Crystal record: RuPt4 (Immm)

The starting structure is that of Pt (Fm-3m), with 1/5 of the Pt replaced by Ru in one ordered arrangement.

How was it computed?
PBEsol: plane-wave DFT (VASP), gave the structure
PET-OMat-S: machine-learned potential, relaxed for itself

Computing times, on virtual CPUs of a shared server
Method | k-points | One run
PBEsol (VASP) | 13×13×13 | 4.6 min on 2 CPUs
PET-OMat-S | n/a | under 1 s on 1 CPU
One run is the wall time to compute the 5-atom cell from scratch, at fixed geometry with those k-points, plus any analysis of its bands, orbitals and charges, which differs between methods.

The density of states is a broadened average over interpolated bands, and can be 20% or more from the value at the Fermi level itself.

Where are the atoms?
The crystal is orthorhombic (Immm). Its primitive cell in fractional coordinates:
a, b, c = 2.749, 3.871, 7.284 Å; α, β, γ = 105.41°, 100.88°, 90°
Ru 0 0 0
Pt 0.4032 0.4032 0.8064
Pt 0.8023 0.8023 0.6045
Pt 0.1977 0.1977 0.3955
Pt 0.5968 0.5968 0.1936

What does the calculation predict?
Property | PBEsol | PET-OMat-S
Formation energy (eV/atom) | 0.001 | −0.002
Volume per atom (Å³) | 14.66 | 15.21
Bulk modulus (GPa) | n/a | 249
Density of states at E_F (states/eV per atom) | 1.30 | n/a

It has no band gap in PBEsol, and the states at the Fermi level are mainly Pt d and Ru d.

What is known of its stability?
At 0 K, PET-OMat-S finds no imaginary vibration in a supercell of 40 atoms.